Relaxed structures: Y2O2Te

Biaxial strain was applied to Y2O2Te in the (001) plane. Positive strain is tensile. Indices refer to the conventional cell of the ordered crystal (I4/mmm). The atoms and the rest of the lattice relaxed, so that the only stress is the imposed one.

Y2O2Te (I4/mmm), relaxed in r2SCAN (GPAW):
{"group": "I4/mmm", "cell": {"a": 3.919, "c": 12.453}, "sites": [["O", "4d", 0, 0.5, 0.25], ["Te", "2a", 0, 0, 0], ["Y", "4e", 0, 0, 0.3366]]}

Y2O2Te (I4/mmm), -1% biaxial strain in the (001) plane, relaxed in PBEsol (VASP):
{"group": "I4/mmm", "cell": {"a": 3.851, "c": 12.381}, "sites": [["O", "4d", 0, 0.5, 0.25], ["Te", "2a", 0, 0, 0], ["Y", "4e", 0, 0, 0.3385]]}

Y2O2Te (I4/mmm), -1% biaxial strain in the (001) plane, relaxed in r2SCAN (GPAW):
{"group": "I4/mmm", "cell": {"a": 3.879, "c": 12.528}, "sites": [["O", "4d", 0, 0.5, 0.25], ["Te", "2a", 0, 0, 0], ["Y", "4e", 0, 0, 0.3375]]}

Y2O2Te (I4/mmm), +1% biaxial strain in the (001) plane, relaxed in PBEsol (VASP):
{"group": "I4/mmm", "cell": {"a": 3.928, "c": 12.22}, "sites": [["O", "4d", 0, 0.5, 0.25], ["Te", "2a", 0, 0, 0], ["Y", "4e", 0, 0, 0.3367]]}

Y2O2Te (I4/mmm), +1% biaxial strain in the (001) plane, relaxed in r2SCAN (GPAW):
{"group": "I4/mmm", "cell": {"a": 3.958, "c": 12.378}, "sites": [["O", "4d", 0, 0.5, 0.25], ["Te", "2a", 0, 0, 0], ["Y", "4e", 0, 0, 0.3357]]}

Y2O2Te (I4/mmm), +2% biaxial strain in the (001) plane, relaxed in PBEsol (VASP):
{"group": "I4/mmm", "cell": {"a": 3.967, "c": 12.138}, "sites": [["O", "4d", 0, 0.5, 0.25], ["Te", "2a", 0, 0, 0], ["Y", "4e", 0, 0, 0.3357]]}

Y2O2Te (I4/mmm), +2% biaxial strain in the (001) plane, relaxed in r2SCAN (GPAW):
{"group": "I4/mmm", "cell": {"a": 3.997, "c": 12.301}, "sites": [["O", "4d", 0, 0.5, 0.25], ["Te", "2a", 0, 0, 0], ["Y", "4e", 0, 0, 0.3347]]}

Y2O2Te (I4/mmm), +2% biaxial strain in the (001) plane, other dimensions held, relaxed in PBEsol (VASP):
{"group": "I4/mmm", "cell": {"a": 3.967, "c": 12.301}, "sites": [["O", "4d", 0, 0.5, 0.25], ["Te", "2a", 0, 0, 0], ["Y", "4e", 0, 0, 0.3352]]}

Y2O2Te (I4/mmm), +2% biaxial strain in the (001) plane, other dimensions held, relaxed in r2SCAN (GPAW):
{"group": "I4/mmm", "cell": {"a": 3.997, "c": 12.453}, "sites": [["O", "4d", 0, 0.5, 0.25], ["Te", "2a", 0, 0, 0], ["Y", "4e", 0, 0, 0.3343]]}
